Relaxed structures: BiInSeTe2

A second layer was laid on a sheet of BiInSeTe2, in different stackings. The atoms and the in-plane lattice relaxed, and the threefold axis kept the layers from sliding.

A sheet of BiInSeTe2, unstable to distortion according to a learned potential, relaxed in PBE+D3(BJ) (VASP):
5
Lattice="-2.1089 -3.6527 0 4.2178 0 0 0 0 20.2425" pbc="T T F"
Te 2.109 -1.218 6.58
Bi 0 0 8.387
Se 0 -2.435 10.269
In 2.109 -1.218 12.022
Te 0 0 13.529

A sheet of BiInSeTe2, two layers, parallel, Te over In, relaxed in PBE+D3(BJ) (VASP):
10
Lattice="-2.1097 -3.6541 0 4.2194 0 0 0 0 29.9077" pbc="T T F"
Te 0 -2.436 6.53
Bi 2.11 -1.218 8.333
Se 0 0 10.219
In 0 -2.436 11.953
Te 2.11 -1.218 13.477
Te 0 -2.436 16.433
Bi 2.11 -1.218 18.242
Se 0 0 20.126
In 0 -2.436 21.878
Te 2.11 -1.218 23.383

A sheet of BiInSeTe2, two layers, parallel, Te over Se, relaxed in PBE+D3(BJ) (VASP):
10
Lattice="-2.1139 -3.6614 0 4.2279 0 0 0 0 29.9077" pbc="T T F"
Te 0 -2.441 6.61
Bi 2.114 -1.22 8.408
Se 0 0 10.293
In 0 -2.441 12.026
Te 2.114 -1.22 13.539
Te 0 0 16.371
Bi 0 -2.441 18.176
Se 2.114 -1.22 20.053
In 0 0 21.798
Te 0 -2.441 23.3

A sheet of BiInSeTe2, two layers, turned 180°, Te over In, relaxed in PBE+D3(BJ) (VASP):
10
Lattice="-2.113 -3.6599 0 4.2261 0 0 0 0 29.9077" pbc="T T F"
Te 0 -2.44 6.584
Bi 2.113 -1.22 8.383
Se 0 0 10.265
In 0 -2.44 11.992
Te 2.113 -1.22 13.514
Te 0 -2.44 16.401
Bi 0 0 18.204
Se 2.113 -1.22 20.078
In 0 -2.44 21.826
Te 0 0 23.329

A sheet of BiInSeTe2, two layers, turned 180°, Te over Se, relaxed in PBE+D3(BJ) (VASP):
10
Lattice="-2.1107 -3.6558 0 4.2214 0 0 0 0 29.9077" pbc="T T F"
Te 0 -2.437 6.534
Bi 2.111 -1.219 8.336
Se 0 0 10.222
In 0 -2.437 11.959
Te 2.111 -1.219 13.471
Te 0 0 16.433
Bi 2.111 -1.219 18.246
Se 0 -2.437 20.123
In 0 0 21.874
Te 2.111 -1.219 23.378
